Orthorhombic Sn3SiS8 from first principles

Sn3SiS8 was derived from Sn3SiO8 (Pmmm; itself made from SnO2 by substitution) by replacing O by S.

Method
The DFT code relaxed the cell in PBE, with the DFT code's soft PAW datasets, plane waves to 420 eV, Gaussian smearing of 0.1 eV. That geometry also served for r2SCAN. A copy was also relaxed with the machine-learned potential SevenNet-0.

Computing times, on virtual CPUs of a shared Intel Xeon (Granite Rapids) server
Method | k-points | One run
PBE | 9×4×4 | 3.7 min on 1 CPU
r2SCAN | 9×4×4 | 2 min on 1 CPU
SevenNet-0 | n/a | under 1 s on 1 CPU
One run is the wall time to compute the 12-atom cell from scratch, at fixed geometry with those k-points, plus any analysis of its bands, orbitals and charges, which differs between methods.

A machine-learned potential finds that this structure, once disturbed, distorts and gains at least 144 meV per atom. The density of states is a broadened average over interpolated bands, and can be 20% or more from the value at the Fermi level itself. The formation energy's elemental references include the S8 molecule.

Properties
Method | Formation energy (eV/atom) | Volume per atom (Å³) | Density of states within 0.4 eV of E_F (states/eV per atom)
PBE | −0.173 | 22.85 | 0.15
SevenNet-0 | −0.203 | 24.13 | n/a
r2SCAN | n/a | n/a | 0.10

It has no band gap in PBE, and the states at the Fermi level are mainly S p.

Stability
At 0 K, SevenNet-0 finds it unstable, with imaginary vibration at the zone centre (down to 206i cm⁻¹).

Structure
The crystal is orthorhombic (Pmmm). Its primitive cell in extended XYZ format, in Å:
12
Lattice="0 3.6796 0 8.6814 0 0 0 0 -8.5824" pbc="T T T"
S 6.028 1.84 -4.291
S 2.654 1.84 -4.291
S 0 0 -6.05
S 0 0 -2.533
S 1.496 1.84 0
S 7.186 1.84 0
S 4.341 0 -1.664
S 4.341 0 -6.919
Si 0 0 0
Sn 0 1.84 -4.291
Sn 4.341 1.84 0
Sn 4.341 0 -4.291